Relaxed structures: VNiP

In VNiP, one Ni atom in 9 was replaced by Fe, Cu or Ag. All runs used one cell of 27 atoms, in which the atoms and the lattice relaxed.

Fe substituting for Ni in VNiP (P-62m), 1 in 9, relaxed in r2SCAN:
27
Lattice="5.8179 0.0182 -3.5224 -2.9247 -5.0294 -3.5224 -2.893 5.0108 -3.522" pbc="T T T"
V 1.18 -2.043 -7.068
P -0.015 0.026 -7.06
P 2.875 -4.98 -7.031
V -2.372 -0.008 -7.039
V 1.193 2.05 -7.039
Fe 2.143 -3.712 -5.288
P 0.009 -3.353 -5.288
P -2.907 -1.681 -5.286
P 2.899 -1.684 -5.288
Ni -0.733 -1.289 -5.293
Ni -4.331 0.008 -5.281
Ni 1.483 -0.009 -5.293
Ni -0.735 1.273 -5.265
P -2.891 1.67 -5.277
P 2.909 1.677 -5.286
P -0.001 3.338 -5.277
Ni 2.158 3.755 -5.281
V -1.717 -2.986 -3.53
V 1.187 -2.055 -3.513
V -2.366 -0.021 -3.52
P 0.006 -0.011 -3.519
V 3.445 -0.006 -3.53
V 1.202 2.038 -3.52
V -1.725 2.989 -3.508
Ni -0.746 -1.282 -1.754
Ni 1.483 0.005 -1.754
Ni -0.737 1.277 -1.772

Fe substituting for Ni in VNiP (P-62m), 1 in 9, relaxed in PBEsol:
27
Lattice="5.7982 0.0179 -3.5028 -2.9146 -5.0124 -3.5028 -2.8836 4.9946 -3.5028" pbc="T T T"
P 2.866 -4.965 -6.993
V 1.18 -2.044 -7.031
V -2.37 -0.007 -7.001
P -0.014 0.025 -7.02
V 1.191 2.049 -7.001
Fe 2.138 -3.703 -5.259
P 0.008 -3.342 -5.259
P -2.898 -1.675 -5.257
P 2.89 -1.678 -5.259
Ni -0.729 -1.282 -5.264
Ni -4.319 0.011 -5.253
Ni 1.475 -0.009 -5.264
P 2.899 1.672 -5.257
Ni 2.15 3.746 -5.253
Ni -0.73 1.264 -5.235
P -2.881 1.665 -5.247
P -0.001 3.327 -5.247
V -1.711 -2.967 -3.51
V 1.188 -2.058 -3.492
V -2.366 -0.019 -3.5
P 0.008 -0.013 -3.501
V 3.425 -0.002 -3.51
V 1.199 2.04 -3.5
V -1.715 2.97 -3.489
Ni -0.733 1.269 -1.765
Ni -0.742 -1.274 -1.744
Ni 1.475 0.006 -1.744

Fe substituting for Ni in VNiP (P-62m), 1 in 9, relaxed in HSE06:
27
Lattice="5.7796 0.0188 -3.517 -2.9061 -4.9959 -3.517 -2.8729 4.976 -3.516" pbc="T T T"
V 1.163 -2.015 -7.067
P -0.021 0.036 -7.063
P 2.848 -4.933 -7.011
V -2.351 -0.004 -7.027
V 1.179 2.034 -7.027
Fe 2.129 -3.687 -5.288
P 0.023 -3.333 -5.283
P -2.881 -1.67 -5.278
P 2.875 -1.687 -5.283
Ni -0.727 -1.284 -5.288
Ni -4.293 0.009 -5.275
Ni 1.476 -0.012 -5.288
Ni -0.732 1.267 -5.254
P -2.868 1.662 -5.264
P 2.887 1.66 -5.278
P -0.006 3.315 -5.264
Ni 2.139 3.722 -5.275
V -1.693 -2.972 -3.525
V 1.171 -2.028 -3.509
V -2.341 -0.029 -3.516
P 0.008 -0.013 -3.511
V 3.42 -0.02 -3.525
V 1.196 2.013 -3.516
V -1.72 2.978 -3.49
Ni -0.735 1.272 -1.765
Ni -0.744 -1.276 -1.744
Ni 1.477 0.006 -1.744

Cu substituting for Ni in VNiP (P-62m), 1 in 9, relaxed in r2SCAN:
27
Lattice="5.8177 -0.0111 -3.5275 -2.8993 -5.0438 -3.5275 -2.919 5.0558 -3.5283" pbc="T T T"
Cu -0.725 1.256 -8.814
V -2.376 -0.009 -7.062
V 1.196 2.053 -7.062
V 1.191 -2.063 -7.008
P 0.014 -0.024 -7.026
P -0.039 -3.354 -5.286
P -2.915 -1.68 -5.277
P 2.924 -1.644 -5.286
Ni -0.76 -1.271 -5.282
Ni -4.337 -0.008 -5.286
Ni 1.48 0.023 -5.282
Ni -0.752 1.302 -5.314
P -2.918 1.683 -5.311
P 2.913 1.685 -5.277
P 0.002 3.368 -5.311
Ni 2.175 3.752 -5.286
V 1.183 -2.05 -3.569
P -2.896 5.016 -3.554
V -1.727 -2.992 -3.522
V -2.37 0.029 -3.527
P -0.009 0.016 -3.532
V 3.455 -0.001 -3.522
V 1.16 2.067 -3.527
V -1.721 2.981 -3.534
Ni -0.729 -1.291 -1.78
Ni 1.483 -0.014 -1.78
Ni -0.746 1.292 -1.748

Cu substituting for Ni in VNiP (P-62m), 1 in 9, relaxed in PBEsol:
27
Lattice="5.8017 -0.0102 -3.5025 -2.892 -5.0295 -3.5025 -2.9101 5.0404 -3.5031" pbc="T T T"
Cu -0.723 1.253 -8.752
V 1.191 -2.062 -6.963
V -2.376 -0.007 -7.012
P 0.014 -0.024 -6.978
V 1.194 2.055 -7.012
Ni -0.747 1.295 -5.274
P -2.908 1.678 -5.27
P 0.001 3.358 -5.27
P -0.036 -3.345 -5.249
P -2.907 -1.676 -5.242
P 2.915 -1.642 -5.249
Ni -0.755 -1.265 -5.245
Ni -4.328 -0.007 -5.249
Ni 1.473 0.021 -5.245
P 2.905 1.679 -5.242
Ni 2.17 3.745 -5.249
V -1.717 -2.977 -3.497
V 1.183 -2.049 -3.539
V -2.371 0.023 -3.502
P -0.009 0.016 -3.507
V 3.437 -0.002 -3.497
V 1.166 2.065 -3.502
V -1.713 2.967 -3.509
P -2.888 5.003 -3.527
Ni -0.726 -1.284 -1.767
Ni 1.475 -0.013 -1.767
Ni -0.742 1.285 -1.737

Cu substituting for Ni in VNiP (P-62m), 1 in 9, relaxed in HSE06:
27
Lattice="5.7132 -0.0112 -3.6233 -2.8469 -4.9534 -3.6233 -2.8668 4.9654 -3.6242" pbc="T T T"
Cu -0.716 1.24 -9.049
V 1.176 -2.037 -7.23
V -2.334 -0.008 -7.245
P 0.016 -0.028 -7.21
V 1.174 2.017 -7.245
P -0.043 -3.289 -5.431
P -2.861 -1.652 -5.429
P 2.87 -1.607 -5.431
Ni -0.738 -1.257 -5.429
Ni -4.263 -0.002 -5.433
Ni 1.457 0.011 -5.429
Ni -0.734 1.272 -5.448
P -2.866 1.653 -5.445
P 2.861 1.652 -5.429
P 0.002 3.309 -5.445
Ni 2.133 3.691 -5.433
P -2.847 4.932 -3.658
V -1.704 -2.93 -3.617
V 1.165 -2.017 -3.633
V -2.33 0.03 -3.632
P -0.004 0.006 -3.629
V 3.39 0.01 -3.617
V 1.139 2.033 -3.632
V -1.689 2.926 -3.631
Ni -0.722 -1.268 -1.821
Ni 1.459 -0.009 -1.821
Ni -0.729 1.263 -1.81

Ag substituting for Ni in VNiP (P-62m), 1 in 9, relaxed in r2SCAN:
27
Lattice="5.8378 -0.0391 -3.5604 -2.885 -5.0753 -3.5604 -2.957 5.1217 -3.5674" pbc="T T T"
Ag -0.748 1.295 -8.891
V 1.192 -2.064 -7.078
V -2.402 -0.045 -7.11
V 1.24 2.058 -7.11
P 0.034 -0.059 -7.04
Ni -0.772 1.337 -5.38
P -2.946 1.71 -5.375
P -0.008 3.406 -5.375
P -0.128 -3.348 -5.349
P -2.93 -1.687 -5.317
P 2.964 -1.563 -5.349
Ni -0.78 -1.257 -5.312
Ni -4.337 -0.013 -5.337
Ni 1.478 0.047 -5.312
P 2.926 1.694 -5.317
Ni 2.18 3.75 -5.337
V -1.688 -3.039 -3.574
V 1.167 -2.021 -3.591
V 3.476 -0.057 -3.574
P -0.025 0.043 -3.568
V -2.387 0.061 -3.568
V 1.141 2.098 -3.568
V -1.734 3.004 -3.58
P -2.899 5.021 -3.641
Ni -0.714 -1.313 -1.818
Ni 1.494 -0.038 -1.818
Ni -0.756 1.31 -1.761

Ag substituting for Ni in VNiP (P-62m), 1 in 9, relaxed in PBEsol:
27
Lattice="5.8254 -0.0356 -3.5278 -2.8818 -5.0628 -3.5278 -2.9465 5.1035 -3.5327" pbc="T T T"
Ag -0.745 1.29 -8.809
V 1.192 -2.064 -7.02
P 0.035 -0.061 -6.979
V -2.401 -0.033 -7.044
V 1.229 2.063 -7.044
P -0.121 -3.343 -5.298
P -2.922 -1.687 -5.272
P 2.955 -1.567 -5.298
Ni -0.774 -1.256 -5.264
Ni -4.332 -0.014 -5.288
Ni 1.474 0.042 -5.264
Ni -0.765 1.324 -5.328
P -2.936 1.703 -5.32
P 2.922 1.687 -5.272
P -0.007 3.394 -5.32
Ni 2.178 3.744 -5.288
V 1.169 -2.025 -3.551
P -2.89 5.006 -3.601
V -1.689 -3.02 -3.537
P -0.024 0.041 -3.535
V 3.46 -0.047 -3.537
V -2.388 0.052 -3.537
V 1.149 2.094 -3.537
V -1.724 2.987 -3.545
Ni -0.713 -1.306 -1.799
Ni 1.488 -0.036 -1.799
Ni -0.75 1.299 -1.745

Ag substituting for Ni in VNiP (P-62m), 1 in 9, relaxed in HSE06:
27
Lattice="5.7366 -0.0347 -3.6528 -2.8382 -4.9854 -3.6528 -2.9013 5.0252 -3.658" pbc="T T T"
V 1.171 -2.028 -7.283
V -2.361 -0.041 -7.294
V 1.216 2.024 -7.294
P 0.027 -0.047 -7.225
Ag 2.163 -3.746 -5.471
P -0.144 -3.289 -5.489
P -2.875 -1.66 -5.463
P 2.92 -1.52 -5.489
Ni -0.757 -1.236 -5.46
Ni -4.259 -0.011 -5.476
Ni 1.449 0.038 -5.46
Ni -0.753 1.305 -5.504
P -2.893 1.675 -5.498
P 2.875 1.659 -5.463
P -0.004 3.343 -5.498
Ni 2.139 3.683 -5.476
V -1.643 -2.983 -3.66
V 1.15 -1.991 -3.666
V 3.405 -0.069 -3.66
P -0.016 0.028 -3.661
V -2.346 0.053 -3.665
V 1.127 2.058 -3.665
V -1.7 2.944 -3.667
P -2.849 4.935 -3.731
Ni -0.698 -1.284 -1.853
Ni 1.461 -0.037 -1.853
Ni -0.738 1.279 -1.813
